Relaxed structures: Pb3SeTe2

In Pb3SeTe2, a fraction x of the Se atoms was replaced by S. Every composition used one cell of 12 atoms with 2 of these sites, and the atoms and the lattice relaxed.

Pb3STe2 (Fmmm), relaxed in PBEsol:
{"group": "Fmmm", "cell": {"a": 6.296, "b": 6.297, "c": 18.736}, "sites": [["Pb", "4b", 0, 0, 0.5], ["Pb", "8i", 0, 0, 0.1554], ["S", "4a", 0, 0, 0], ["Te", "8i", 0, 0, 0.3302]]}
